Relaxed structures from a DFT study of interstitial F in ZnO (P63mc)

They can include metastable forms, forms that only their symmetry keeps from distorting, and reference structures, such as a clean host or a free molecule. Many lattices were held, and may come from another functional.

A supercell with the defect (1 F, 36 O and 36 Zn atoms, charge -1), relaxed in r2SCAN:
73
Lattice="9.7223 0 0 4.8612 8.4198 0 0 0 10.4402" pbc="T T T"
Zn 3.244 1.857 0.003
Zn 4.883 4.67 0.011
Zn 11.328 4.67 0.011
Zn 6.5 7.496 0.003
Zn 9.711 7.495 0.003
Zn 12.967 7.508 0.011
O 6.402 1.825 1.873
O 9.796 1.825 1.871
O 8.099 4.765 1.872
O 3.238 1.872 1.977
O 4.865 4.672 1.987
O 11.333 4.672 1.987
O 6.477 7.482 1.977
O 9.721 7.481 1.977
O 12.96 7.491 1.987
Zn 1.62 0.931 2.601
Zn 4.853 0.931 2.602
Zn 8.098 0.955 2.606
Zn 3.237 3.741 2.609
Zn 6.497 3.728 2.606
Zn 9.699 3.729 2.606
Zn 4.856 6.545 2.609
Zn 11.34 6.545 2.609
Zn 8.098 6.551 2.601
F 8.103 2.807 3.434
O 1.617 0.941 4.584
O 4.87 0.941 4.584
O 3.244 3.745 4.585
O 8.105 6.544 4.584
O 4.864 6.551 4.585
O 11.346 6.551 4.585
O 8.105 0.797 4.692
O 6.362 3.814 4.691
O 9.847 3.815 4.692
Zn 3.244 1.878 5.194
Zn 6.529 1.899 5.159
Zn 9.682 1.9 5.159
Zn 8.106 4.63 5.159
Zn 6.482 7.485 5.194
Zn 9.73 7.484 5.195
Zn 4.799 4.719 5.281
Zn 11.413 4.719 5.281
Zn 12.967 7.411 5.281
O 3.238 1.878 7.179
O 6.476 1.867 7.172
O 9.722 1.868 7.172
O 8.099 4.678 7.171
O 6.471 7.477 7.179
O 9.727 7.477 7.179
O 4.83 4.692 7.258
O 11.369 4.692 7.258
O 12.96 7.449 7.258
Zn 1.616 0.933 7.787
Zn 4.859 0.933 7.787
Zn 8.098 0.931 7.774
Zn 6.477 3.74 7.774
Zn 9.72 3.74 7.773
Zn 8.098 6.544 7.787
Zn 3.237 3.722 7.876
Zn 4.873 6.554 7.876
Zn 11.324 6.555 7.876
O 1.643 0.927 9.76
O 4.844 0.926 9.761
O 8.104 0.932 9.758
O 3.244 3.739 9.849
O 6.48 3.747 9.758
O 9.73 3.747 9.758
O 4.868 6.553 9.849
O 8.105 6.574 9.761
O 11.341 6.554 9.849
Zn 6.477 1.869 10.377
Zn 9.734 1.869 10.375
Zn 8.106 4.69 10.376

A supercell with the defect (1 F, 96 O and 96 Zn atoms, charge -1), relaxed in r2SCAN:
193
Lattice="12.9631 0 0 6.4815 11.2264 0 0 0 15.6603" pbc="T T T"
Zn 3.237 1.869 0
Zn 6.487 1.869 -0.001
Zn 4.862 4.674 0.005
Zn 8.12 4.668 0.004
Zn 14.568 4.669 0.004
Zn 6.486 7.487 0.005
Zn 9.728 7.482 -0.001
Zn 12.96 7.482 0
Zn 16.201 7.487 0.005
Zn 8.103 10.297 0
Zn 11.344 10.291 0.004
Zn 14.585 10.297 0
Zn 17.825 10.311 0.005
O 9.641 1.824 1.892
O 13.043 1.824 1.891
O 11.342 4.77 1.891
O 3.258 1.873 1.977
O 6.463 1.873 1.976
O 4.861 4.678 1.983
O 8.109 4.672 1.981
O 14.576 4.673 1.981
O 6.48 7.483 1.983
O 9.711 7.498 1.976
O 12.973 7.498 1.977
O 16.204 7.483 1.983
O 8.108 10.274 1.976
O 11.342 10.29 1.985
O 14.576 10.274 1.976
O 17.823 10.299 1.981
Zn 1.635 0.926 2.6
Zn 4.86 0.934 2.618
Zn 8.085 0.926 2.6
Zn 11.342 0.957 2.622
Zn 3.232 3.742 2.611
Zn 6.488 3.742 2.611
Zn 9.741 3.731 2.621
Zn 12.944 3.731 2.621
Zn 4.86 6.548 2.612
Zn 8.104 6.541 2.611
Zn 14.579 6.541 2.611
Zn 11.341 6.566 2.6
Zn 6.476 9.361 2.611
Zn 9.722 9.355 2.618
Zn 12.962 9.354 2.618
Zn 16.207 9.361 2.611
F 11.342 2.806 3.461
O 1.613 0.94 4.585
O 4.862 0.936 4.6
O 8.11 0.94 4.584
O 3.271 3.742 4.59
O 6.453 3.742 4.59
O 4.861 6.549 4.597
O 11.343 6.54 4.585
O 8.088 6.574 4.59
O 14.598 6.575 4.59
O 6.497 9.33 4.59
O 16.189 9.33 4.59
O 9.722 9.355 4.6
O 12.964 9.355 4.6
O 11.344 0.778 4.701
O 9.587 3.821 4.7
O 13.099 3.821 4.7
Zn 3.229 1.874 5.211
Zn 6.495 1.874 5.211
Zn 9.771 1.899 5.163
Zn 12.916 1.899 5.163
Zn 11.343 4.623 5.163
Zn 4.862 4.683 5.232
Zn 6.478 7.482 5.232
Zn 9.727 7.472 5.211
Zn 12.96 7.472 5.211
Zn 16.208 7.482 5.232
Zn 8.094 10.301 5.211
Zn 11.343 10.291 5.216
Zn 14.593 10.301 5.211
Zn 8.015 4.728 5.274
Zn 14.671 4.728 5.274
Zn 17.825 10.19 5.274
O 3.242 1.871 7.199
O 6.479 1.871 7.198
O 9.721 1.87 7.182
O 12.963 1.87 7.182
O 4.86 4.681 7.215
O 11.342 4.678 7.182
O 6.477 7.482 7.215
O 9.72 7.485 7.199
O 12.964 7.485 7.199
O 16.207 7.482 7.214
O 8.101 10.288 7.198
O 11.342 10.29 7.199
O 14.583 10.288 7.199
O 8.067 4.697 7.256
O 14.617 4.697 7.256
O 17.823 10.25 7.257
Zn 1.61 0.94 7.806
Zn 4.86 0.934 7.82
Zn 8.111 0.94 7.806
Zn 11.342 0.928 7.777
Zn 3.254 3.731 7.849
Zn 6.467 3.731 7.849
Zn 9.716 3.745 7.777
Zn 12.968 3.745 7.777
Zn 4.86 6.548 7.847
Zn 11.342 6.537 7.806
Zn 8.103 6.565 7.849
Zn 14.581 6.565 7.849
Zn 6.496 9.348 7.849
Zn 16.187 9.347 7.849
Zn 9.723 9.356 7.82
Zn 12.961 9.356 7.82
O 1.626 0.933 9.795
O 4.862 0.933 9.803
O 8.098 0.933 9.795
O 11.343 0.932 9.78
O 3.25 3.74 9.828
O 6.474 3.74 9.828
O 9.719 3.745 9.78
O 12.967 3.745 9.78
O 4.862 6.549 9.828
O 8.101 6.558 9.828
O 11.343 6.555 9.795
O 14.586 6.558 9.828
O 6.489 9.35 9.828
O 9.726 9.358 9.803
O 12.961 9.358 9.803
O 16.198 9.35 9.828
Zn 3.242 1.866 10.434
Zn 6.482 1.866 10.434
Zn 9.726 1.874 10.397
Zn 12.961 1.874 10.398
Zn 8.107 4.676 10.422
Zn 11.343 4.675 10.397
Zn 14.58 4.676 10.422
Zn 9.728 7.488 10.434
Zn 12.959 7.488 10.434
Zn 8.108 10.294 10.434
Zn 11.344 10.291 10.435
Zn 14.579 10.294 10.434
Zn 17.825 10.297 10.422
Zn 4.862 4.68 10.46
Zn 6.481 7.484 10.46
Zn 16.206 7.484 10.46
O 3.246 1.873 12.412
O 6.476 1.872 12.412
O 9.719 1.869 12.381
O 12.965 1.869 12.382
O 4.861 4.679 12.437
O 8.097 4.68 12.405
O 11.342 4.681 12.382
O 14.587 4.68 12.405
O 6.48 7.483 12.437
O 9.718 7.488 12.412
O 12.967 7.488 12.412
O 16.205 7.483 12.437
O 8.103 10.285 12.412
O 11.342 10.29 12.415
O 14.582 10.285 12.412
O 17.823 10.286 12.405
Zn 1.62 0.935 13.023
Zn 8.102 0.935 13.023
Zn 11.342 0.937 13.013
Zn 9.724 3.74 13.013
Zn 12.96 3.741 13.013
Zn 11.342 6.548 13.023
Zn 4.86 0.935 13.052
Zn 3.235 3.741 13.052
Zn 6.486 3.74 13.052
Zn 4.861 6.548 13.068
Zn 8.105 6.544 13.052
Zn 14.579 6.544 13.052
Zn 6.479 9.36 13.052
Zn 9.722 9.355 13.052
Zn 12.962 9.355 13.052
Zn 16.205 9.36 13.052
O 1.64 0.926 14.992
O 4.862 0.935 15.028
O 8.085 0.926 14.992
O 11.343 0.935 14.983
O 3.238 3.744 15.031
O 6.486 3.744 15.031
O 9.722 3.743 14.983
O 12.965 3.744 14.983
O 4.862 6.549 15.043
O 8.103 6.545 15.031
O 14.583 6.546 15.031
O 11.344 6.571 14.992
O 6.479 9.359 15.031
O 9.724 9.357 15.028
O 12.963 9.357 15.028
O 16.207 9.359 15.031
Zn 9.716 1.868 15.621
Zn 12.971 1.868 15.619
Zn 11.344 4.687 15.619

A supercell with the defect (1 F, 36 O and 36 Zn atoms, charge -1), relaxed in HSE06 with r2SCAN's correction to the forces for the k-mesh:
73
Lattice="9.7644 0 0 4.8822 8.4562 0 0 0 10.4873" pbc="T T T"
Zn 4.903 4.691 0.011
Zn 11.378 4.691 0.01
Zn 13.022 7.539 0.01
O 6.428 1.831 1.884
O 9.841 1.832 1.885
O 8.134 4.787 1.885
O 3.253 1.881 1.983
O 4.888 4.692 1.996
O 11.381 4.691 1.995
O 6.505 7.514 1.983
O 9.765 7.514 1.983
O 13.017 7.523 1.996
Zn 1.63 0.935 2.608
Zn 4.874 0.934 2.609
Zn 8.133 0.964 2.621
Zn 6.53 3.741 2.622
Zn 9.737 3.742 2.621
Zn 3.251 3.758 2.62
Zn 4.879 6.574 2.62
Zn 8.134 6.581 2.608
Zn 11.39 6.573 2.619
F 8.137 2.818 3.445
O 1.625 0.944 4.602
O 4.888 0.943 4.602
O 3.257 3.762 4.608
O 4.883 6.578 4.608
O 8.139 6.574 4.602
O 11.395 6.578 4.608
O 8.138 0.808 4.715
O 6.396 3.825 4.714
O 9.882 3.826 4.714
Zn 3.257 1.886 5.217
Zn 6.551 1.903 5.189
Zn 9.727 1.904 5.189
Zn 8.139 4.654 5.188
Zn 6.509 7.517 5.218
Zn 9.771 7.516 5.217
Zn 4.827 4.734 5.297
Zn 11.452 4.733 5.297
Zn 13.022 7.452 5.296
O 3.253 1.887 7.212
O 6.506 1.876 7.21
O 9.765 1.876 7.21
O 8.135 4.699 7.209
O 6.5 7.511 7.213
O 9.77 7.511 7.212
O 4.854 4.712 7.286
O 11.417 4.712 7.286
O 13.018 7.485 7.286
Zn 1.624 0.938 7.824
Zn 4.88 0.938 7.823
Zn 8.134 0.935 7.814
Zn 6.505 3.757 7.814
Zn 9.763 3.757 7.814
Zn 8.134 6.574 7.824
Zn 3.253 3.743 7.905
Zn 4.891 6.582 7.905
Zn 11.378 6.582 7.905
O 1.649 0.931 9.807
O 4.866 0.931 9.807
O 8.139 0.936 9.807
O 6.508 3.763 9.808
O 9.771 3.763 9.807
O 8.139 6.601 9.807
O 3.257 3.757 9.888
O 4.888 6.581 9.888
O 11.391 6.581 9.887
Zn 6.504 1.876 10.429
Zn 9.776 1.877 10.43
Zn 8.14 4.711 10.43
Zn 3.258 1.868 10.486
Zn 6.525 7.526 10.486
Zn 9.755 7.526 10.486

A supercell with the defect (1 F, 36 O and 36 Zn atoms, charge -1), relaxed in PBEsol with r2SCAN's correction to the forces for the k-mesh:
73
Lattice="9.708 0 0 4.854 8.4074 0 0 0 10.449" pbc="T T T"
Zn 3.241 1.856 0.003
Zn 4.878 4.664 0.011
Zn 11.313 4.664 0.01
Zn 6.491 7.486 0.003
Zn 9.698 7.485 0.003
Zn 12.949 7.498 0.011
O 6.395 1.823 1.877
O 9.778 1.823 1.877
O 8.086 4.753 1.878
O 3.233 1.869 1.975
O 4.857 4.665 1.985
O 11.317 4.665 1.984
O 6.467 7.47 1.975
O 9.707 7.469 1.975
O 12.941 7.477 1.985
Zn 1.617 0.93 2.604
Zn 4.846 0.928 2.604
Zn 8.085 0.947 2.613
Zn 3.232 3.735 2.612
Zn 6.482 3.723 2.613
Zn 9.688 3.725 2.612
Zn 4.85 6.535 2.612
Zn 8.086 6.539 2.604
Zn 11.323 6.535 2.612
F 8.09 2.801 3.444
O 1.615 0.941 4.584
O 4.863 0.94 4.584
O 3.239 3.74 4.586
O 4.858 6.542 4.586
O 8.093 6.535 4.584
O 11.329 6.542 4.586
O 8.093 0.795 4.691
O 6.353 3.809 4.69
O 9.832 3.81 4.69
Zn 3.24 1.875 5.2
Zn 6.519 1.895 5.166
Zn 9.668 1.897 5.165
Zn 8.093 4.625 5.166
Zn 6.474 7.476 5.2
Zn 9.715 7.475 5.2
Zn 4.792 4.712 5.288
Zn 11.396 4.712 5.288
Zn 12.949 7.398 5.288
O 3.233 1.875 7.182
O 6.467 1.864 7.174
O 9.706 1.864 7.174
O 8.086 4.671 7.174
O 6.461 7.467 7.182
O 9.713 7.466 7.182
O 4.824 4.684 7.262
O 11.349 4.684 7.262
O 12.941 7.439 7.262
Zn 1.612 0.932 7.795
Zn 4.851 0.932 7.796
Zn 8.085 0.93 7.785
Zn 6.468 3.733 7.785
Zn 9.703 3.733 7.785
Zn 8.086 6.534 7.795
Zn 3.232 3.716 7.883
Zn 4.865 6.544 7.883
Zn 11.307 6.544 7.883
O 1.64 0.927 9.767
O 4.839 0.927 9.768
O 8.094 0.933 9.767
O 6.472 3.742 9.767
O 9.715 3.742 9.766
O 8.094 6.564 9.768
O 3.24 3.735 9.853
O 4.862 6.545 9.854
O 11.326 6.545 9.853
Zn 6.469 1.867 10.393
Zn 9.721 1.868 10.393
Zn 8.095 4.684 10.393
